Tetragonal MgTi2Co2 from first principles

The starting structure is that of Ti2Ni2In (P42/mnm), with Ni replaced by Co, and In replaced by Mg.

VASP relaxed the atoms and the lattice in PBE, with PBE PAW potentials (Mg, Ti_pv, Co), a 520 eV cutoff, Gaussian smearing of 0.1 eV and 4×4×5 k-points along the computed cell's own vectors. The spins are collinear and spin–orbit coupling is left out, so no moment has an orbital part. An atom's moment is the part within a sphere round it, so the atoms' moments needn't add up to the cell's.

Computing times, on virtual CPUs of a shared Intel Xeon server
Method | k-points | Work | Runs | Total CPU time
PBE (VASP) | 4×4×5 | 1 cell of 20 atoms, relaxed | 4 | 99 min
A total includes any relaxation, mostly from another method's geometry, and further runs for band edges, spin states, other properties or references, whose cells and meshes can differ.

The PBE formation energy is against the pure elements, each relaxed by the same method, and has no fitted corrections. In a test on known compounds, such values lay typically 0.05 eV per atom from measured enthalpies, and over 0.18 in one case of ten. It doesn't show whether the crystal is stable against other compounds.

Net spin moment of the 20-atom cell: PBE gives 0.00 μB
Formation energy: PBE gives −0.250 eV/atom
Volume: PBE gives 14.53 Å³ per atom

In PBE the state given has no atom with a moment of 0.1 μB or more, and no gap or one of under 0.1 eV. Its spins started with sizes of 2.5 μB on Co. The crystal was first relaxed from a start with parallel spins, and two other patterns of signs were then tried at that geometry. Both ended with much the same moments as the first. An order that wasn't tried may lie lower. The relaxation kept the symmetry of the atoms and their starting spins. Any distortions of under 0.02 Å were then averaged out. The crystal started in the space group P42/mnm and ended in P4/mbm.

The crystal is tetragonal, P4/mbm (No. 127), with a = 7.115 Å, c = 2.871 Å. These and the sites are of the conventional cell, and the computed one has 20 atoms.

Element | Site | Position | Spin moment in PBE (μB)
Mg | 2b | 0, 0, 1/2 | 0.00
Ti | 4g | 0.3468, 0.1532, 0 | 0.00
Co | 4h | 0.1381, 0.3619, 1/2 | 0.00